Relaxed structures: SiC

The crystal structure of SiC was changed from P3m1 to wurtzite or P63mc. The composition was held, and the atoms and the lattice relaxed within each structure's symmetry.

SiC (P3m1), relaxed in PBE (VASP):
{"group": "P3m1", "cell": {"a": 3.095, "c": 35.425}, "sites": [["C", "1a", 0, 0, 0.1964], ["C", "1a", 0, 0, 0.4821], ["C", "1a", 0, 0, 0.625], ["C", "1a", 0, 0, 0.9107], ["C", "1b", "1/3", "2/3", 0.0537], ["C", "1b", "1/3", "2/3", 0.2678], ["C", "1b", "1/3", "2/3", 0.4107], ["C", "1b", "1/3", "2/3", 0.6964], ["C", "1b", "1/3", "2/3", 0.8393], ["C", "1c", "2/3", "1/3", 0.125], ["C", "1c", "2/3", "1/3", 0.3394], ["C", "1c", "2/3", "1/3", 0.5537], ["C", "1c", "2/3", "1/3", 0.768], ["C", "1c", "2/3", "1/3", 0.9821], ["Si", "1a", 0, 0, 0.1428], ["Si", "1a", 0, 0, 0.4285], ["Si", "1a", 0, 0, 0.5715], ["Si", "1a", 0, 0, 0.8571], ["Si", "1b", "1/3", "2/3", 0.2142], ["Si", "1b", "1/3", "2/3", 0.3571], ["Si", "1b", "1/3", "2/3", 0.6428], ["Si", "1b", "1/3", "2/3", 0.7858], ["Si", "1b", "1/3", "2/3", 0], ["Si", "1c", "2/3", "1/3", 0.0714], ["Si", "1c", "2/3", "1/3", 0.2857], ["Si", "1c", "2/3", "1/3", 0.5], ["Si", "1c", "2/3", "1/3", 0.7143], ["Si", "1c", "2/3", "1/3", 0.9285]]}

SiC (P63mc), started as wurtzite, relaxed in PBE (VASP):
{"group": "P6_3mc", "cell": {"a": 3.092, "c": 5.074}, "sites": [["C", "2b", "1/3", "2/3", 0.8754], ["Si", "2b", "1/3", "2/3", 0.4996]]}
